ZrTiVN (P-6m2)

ZrTiVN was built from ZrTiAlN (P-6m2; itself made from Zr2AlN by substitution) by replacing Al by V.

The geometry is from PBEsol (VASP, 520 eV cutoff) under symmetry constraints. Values from the machine-learned potential MACE-MPA-0 follow a separate relaxation.

Computing times, on virtual CPUs of a shared server
Method | k-points | One run
PBEsol (VASP) | 14×14×3 | 2.9 min on 2 CPUs
MACE-MPA-0 | n/a | under 1 s on 1 CPU
One run is the wall time to compute the 8-atom cell from scratch, at fixed geometry with those k-points, plus any analysis of its bands, orbitals and charges, which differs between methods.

The density of states is a broadened average over interpolated bands, and can be 20% or more from the value at the Fermi level itself.

Hexagonal, P-6m2 (No. 187), with a = 3.009 Å, c = 14.224 Å
N 2g (0, 0, 0.2353)
V 1e (2/3, 1/3, 0), 1d (1/3, 2/3, 1/2)
Ti 2h (1/3, 2/3, 0.1544)
Zr 2i (2/3, 1/3, 0.3344)

Method | Formation energy (eV/atom) | Volume per atom (Å³) | Density of states at E_F (states/eV per atom)
PBEsol | −0.777 | 13.94 | 1.15
MACE-MPA-0 | −0.740 | 14.18 | n/a

It has no band gap in PBEsol, and the states at the Fermi level are mainly V d and Ti d.

At 0 K, MACE-MPA-0 finds it unstable against strain.